Nb7W6O30 (P3)

This crystal was modelled from Ti7W6O30 (P3) by replacing Ti by Nb.

Our DFT code relaxed the cell in r2SCAN, with our DFT code's soft PAW datasets, plane waves to 500 eV, Gaussian smearing of 0.1 eV. A copy was also relaxed with the hybrid HSE06 (our DFT code).

Computing times, on virtual CPUs of a shared Intel Xeon server
Method | k-points | One run
r2SCAN (our DFT code) | 7×7×1 | 2.3 min on 2 CPUs
r2SCAN+rVV10 (our DFT code) | 7×7×1 | 2.9 min on 2 CPUs
HSE06 (our DFT code) | 7×7×1 | 3.5 min on 16 CPUs
One run is the wall time to compute the 43-atom cell from scratch, at fixed geometry with those k-points, plus any analysis of its bands, orbitals and charges, which differs between methods.

A machine-learned potential finds that this structure, once disturbed, distorts and gains at least 8 meV per atom. HSE06 tends to make a metal's bands too wide and its moments too large, so a GGA is often nearer to measurement. The density of states is a broadened average over interpolated bands, and can be 20% or more from the value at the Fermi level itself.

The crystal is trigonal, P3 (No. 143), with a = 5.337 Å, c = 22.914 Å. Its sites are O 3d (0.3393, 0.0887, 0.1565), 3d (0.3347, 0.1086, 0.5471), 3d (0.0762, 0.3289, 0.3513), 3d (0.3531, 0.0178, 0.7432), 3d (0.0993, 0.3523, 0.9512), 3d (0.5869, 0.0086, 0.8417), 3d (0.5595, 0.0012, 0.4508), 3d (0.2563, 0.3367, 0.6471), 3d (0.6634, 0.0170, 0.2552), 3d (0.2660, 0.3285, 0.0572); Nb 1b (1/3, 2/3, 0.2933), 1b (1/3, 2/3, 0.0158), 1b (1/3, 2/3, 0.8836), 1a (0, 0, 0.9941), 1a (0, 0, 0.7035), 1b (1/3, 2/3, 0.6946), 1a (0, 0, 0.3047); W 1b (1/3, 2/3, 0.4092), 1a (0, 0, 0.1133), 1a (0, 0, 0.5888), 1c (2/3, 1/3, 0.1988), 1c (2/3, 1/3, 0.4990), 1c (2/3, 1/3, 0.7973).

Property | r2SCAN | HSE06
Formation energy (eV/atom) | −2.425 | −2.236
Volume per atom (Å³) | 13.15 | 13.15
Density of states within 0.4 eV of E_F (states/eV per atom) | 0.36 | 0.25
Highest phonon at Γ (cm⁻¹) | 953 | n/a

It has no band gap in r2SCAN, and the states at the Fermi level are mainly Nb d and W d. It has none in HSE06 either. Local-orbital BLYP in the program SIESTA disagrees on the density of states within 0.4 eV of E_F, giving 0.50 states/eV per atom. The machine-learned potential MACE-MPA-0 disagrees on the volume per atom, giving 14.15 Å³.

At 0 K, r2SCAN finds it unstable, with imaginary vibration at the zone centre (down to 68i cm⁻¹).